Relaxed structures: Ba2HfMoO6

In Ba2HfMoO6, one Ba atom in 8 was replaced by K, Cs or La. All runs used one cell of 40 atoms, in which the atoms and the lattice relaxed.

K substituting for Ba in Ba2HfMoO6 (Fm-3m), 1 in 8, spin-polarized, relaxed in r2SCAN:
{"group": "P-43m", "cell": {"a": 8.215}, "sites": [["Ba", "1b", 0.5, 0.5, 0.5], ["Ba", "3c", 0, 0.5, 0.5], ["Ba", "3d", 0, 0, 0.5], ["Hf", "4e", 0.2478, 0.2478, 0.7522], ["K", "1a", 0, 0, 0], ["Mo", "4e", 0.2492, 0.2492, 0.2492], ["O", "12i", 0.0045, 0.2525, 0.2525], ["O", "12i", 0.2501, 0.2501, 0.4966]]}

K substituting for Ba in Ba2HfMoO6 (Fm-3m), 1 in 8, spin-polarized, relaxed in PBEsol (doubtful):
{"group": "P-43m", "cell": {"a": 8.143}, "sites": [["Ba", "1b", 0.5, 0.5, 0.5], ["Ba", "3c", 0, 0.5, 0.5], ["Ba", "3d", 0, 0, 0.5], ["Hf", "4e", 0.248, 0.248, 0.752], ["K", "1a", 0, 0, 0], ["Mo", "4e", 0.2497, 0.2497, 0.2497], ["O", "12i", 0.0064, 0.2522, 0.2522], ["O", "12i", 0.2501, 0.2501, 0.4952]]}

Cs substituting for Ba in Ba2HfMoO6 (Fm-3m), 1 in 8, spin-polarized, relaxed in r2SCAN:
{"group": "P-43m", "cell": {"a": 8.241}, "sites": [["Ba", "1b", 0.5, 0.5, 0.5], ["Ba", "3c", 0, 0.5, 0.5], ["Ba", "3d", 0, 0, 0.5], ["Cs", "1a", 0, 0, 0], ["Hf", "4e", 0.2489, 0.2489, 0.7511], ["Mo", "4e", 0.2509, 0.2509, 0.2509], ["O", "12i", 0.0047, 0.2571, 0.2571], ["O", "12i", 0.2509, 0.2509, 0.4968]]}

Cs substituting for Ba in Ba2HfMoO6 (Fm-3m), 1 in 8, spin-polarized, relaxed in PBEsol (doubtful):
{"group": "P-43m", "cell": {"a": 8.166}, "sites": [["Ba", "1b", 0.5, 0.5, 0.5], ["Ba", "3c", 0, 0.5, 0.5], ["Ba", "3d", 0, 0, 0.5], ["Cs", "1a", 0, 0, 0], ["Hf", "4e", 0.249, 0.249, 0.751], ["Mo", "4e", 0.2512, 0.2512, 0.2512], ["O", "12i", 0.0068, 0.256, 0.256], ["O", "12i", 0.2512, 0.2512, 0.4954]]}
